Relaxed structures: MgCdZn3Te5

The outermost plane of Te on both faces of a (010) film of MgCdZn3Te5 was replaced by O, S or Se. The film has 40 atoms in its cell. They relaxed, at the in-plane lattice that an earlier step gave it.

A (010) film of MgCdZn3Te5, about 9 Å thick (on the ordered crystal's own axes), relaxed in PBEsol:
40
Lattice="13.2438 0 0 -3.0375 10.3744 0 0 0 19.5771" pbc="T T F"
Te 11.815 0.313 6.164
Te 7.515 6.651 6.182
Te -0.253 4.701 6.288
Te 1.356 8.988 6.339
Te 5.93 2.622 6.386
Mg 0.377 2.156 7.084
Zn 7.787 4.266 7.117
Cd 1.787 6.366 7.076
Zn 9.269 8.324 7.064
Zn 6.265 0.185 7.155
Mg 6.038 7.2 8.449
Cd 10.425 0.958 8.483
Zn -1.453 5.198 8.538
Zn 4.6 3.021 8.593
Zn 0.055 9.323 8.572
Te 2.43 1.508 8.793
Te 9.641 3.66 8.801
Te 3.817 5.546 8.754
Te -2.109 7.766 8.766
Te 5.045 9.805 8.816
Te 11.958 0.359 10.823
Te 6.031 2.578 10.811
Te -0.058 4.618 10.761
Te 7.533 6.695 10.785
Te 1.501 8.847 10.776
Zn 6.688 0.011 11.039
Zn 8.196 4.136 11.005
Zn 9.703 8.209 10.984
Mg 0.935 2.013 11.128
Cd 2.284 6.145 11.094
Zn 11.368 5.372 12.423
Cd 9.928 1.179 12.501
Zn 4.166 3.137 12.513
Mg 5.48 7.343 12.493
Zn -0.353 9.453 12.46
Te 9.497 3.8 13.238
Te -2.211 7.809 13.191
Te 4.85 9.888 13.29
Te 2.411 1.464 13.395
Te 3.674 5.501 13.413

A (010) film of MgCdZn3Te5, about 9 Å thick (on the ordered crystal's own axes), with O for the outermost Te, relaxed in PBEsol:
40
Lattice="13.2438 0 0 -3.0375 10.3744 0 0 0 20.2498" pbc="T T F"
Te 5.954 3.338 6.98
Zn 5.74 0.825 7.549
O 7.769 7.065 7.511
O 1.533 9.841 7.473
O 11.966 0.058 7.634
Zn 7.905 5.169 7.716
Zn 9.026 8.542 7.73
O -0.237 3.557 8.018
Mg -0.167 1.595 8.08
Cd 1.68 4.223 8.537
Mg 6.191 7.443 8.565
Cd 10.217 0.916 8.672
Te -1.861 7.663 8.735
Zn 0.32 9.335 8.736
Te 4.844 9.888 8.719
Te 9.564 3.694 9.045
Zn -1.335 4.747 9.059
Te 3.817 5.771 9.207
Te 2.475 1.569 9.281
Zn 4.938 3.317 9.378
Zn 10.041 8.504 10.872
Te 11.958 0.584 11.043
Te 7.579 6.756 10.969
Te 1.424 8.881 11.205
Zn 3.768 9.935 11.19
Te 6.28 2.476 11.515
Zn 8.461 4.148 11.514
Te -0.259 4.701 11.531
Cd 2.076 6.103 11.578
Mg 1.087 2.256 11.685
Cd 6.784 9.411 11.713
Mg 4.936 6.782 12.169
O 4.866 8.745 12.232
Zn 3.923 3.355 12.52
Zn -0.235 10.356 12.534
O 3.826 5.245 12.616
O 2.666 1.878 12.739
Zn 10.843 6.012 12.701
O 9.673 4.653 12.777
Te -2.187 8.526 13.27

A (010) film of MgCdZn3Te5, about 9 Å thick (on the ordered crystal's own axes), with S for the outermost Te, relaxed in PBEsol:
40
Lattice="13.2438 0 0 -3.0375 10.3744 0 0 0 20.2498" pbc="T T F"
Te 5.953 2.649 6.785
S 11.96 0.259 6.996
S 7.616 6.747 6.995
S -0.072 4.597 7.125
S 1.418 8.892 7.105
Zn 6.094 0.097 7.511
Zn 7.773 4.486 7.48
Zn 9.153 8.407 7.543
Mg 0.184 2.17 7.552
Cd 1.62 6.408 7.559
Cd 10.392 0.933 8.829
Mg 6.091 7.175 8.817
Zn -1.383 5.16 8.91
Zn 0.102 9.313 8.942
Te 2.422 1.486 9.043
Zn 4.585 3.029 8.967
Te 9.67 3.671 9.046
Te 5.029 9.77 9.046
Te 3.809 5.569 9.051
Te -2.075 7.739 9.067
Te 11.949 0.381 11.199
Te 6.065 2.552 11.183
Te -0.074 4.583 11.204
Te 7.525 6.673 11.207
Te 1.529 8.858 11.203
Zn 8.242 4.126 11.308
Zn 9.688 8.216 11.283
Zn 3.72 10.347 11.34
Mg 0.988 1.988 11.433
Cd 2.252 6.12 11.421
Cd 9.761 1.221 12.691
Zn 4.049 3.22 12.706
Zn 11.197 5.284 12.739
Mg 5.287 7.357 12.698
Zn -0.367 9.673 12.77
S 9.558 3.705 13.145
S 5.031 9.784 13.125
S 2.513 1.56 13.255
S 3.819 5.447 13.254
Te -2.188 7.837 13.465

A (010) film of MgCdZn3Te5, about 9 Å thick (on the ordered crystal's own axes), with Se for the outermost Te, relaxed in PBEsol:
40
Lattice="13.2438 0 0 -3.0375 10.3744 0 0 0 20.2498" pbc="T T F"
Se 11.894 0.279 6.784
Te 5.945 2.637 6.751
Se 7.566 6.713 6.799
Se -0.15 4.641 6.916
Se 1.384 8.936 6.928
Zn 6.168 0.137 7.501
Mg 0.251 2.164 7.501
Zn 7.775 4.392 7.464
Cd 1.686 6.397 7.505
Zn 9.199 8.372 7.497
Cd 10.409 0.941 8.829
Mg 6.077 7.18 8.806
Zn 4.593 3.025 8.946
Zn -1.406 5.176 8.901
Zn 0.088 9.318 8.938
Te 2.427 1.496 9.074
Te 9.661 3.666 9.078
Te 3.816 5.558 9.067
Te -2.085 7.749 9.089
Te 5.039 9.78 9.088
Te 11.957 0.371 11.183
Te 6.056 2.562 11.161
Te -0.064 4.593 11.162
Te 7.53 6.683 11.176
Te 1.52 8.853 11.171
Zn 8.229 4.13 11.312
Zn 9.697 8.213 11.304
Zn 3.697 10.363 11.349
Mg 0.974 1.992 11.444
Cd 2.268 6.128 11.421
Cd 9.827 1.21 12.744
Zn 11.271 5.324 12.749
Mg 5.355 7.351 12.749
Zn 4.096 3.185 12.753
Zn -0.365 9.579 12.786
Se 9.525 3.749 13.322
Se 4.953 9.828 13.334
Se 2.463 1.526 13.451
Se 3.754 5.467 13.466
Te -2.195 7.824 13.499
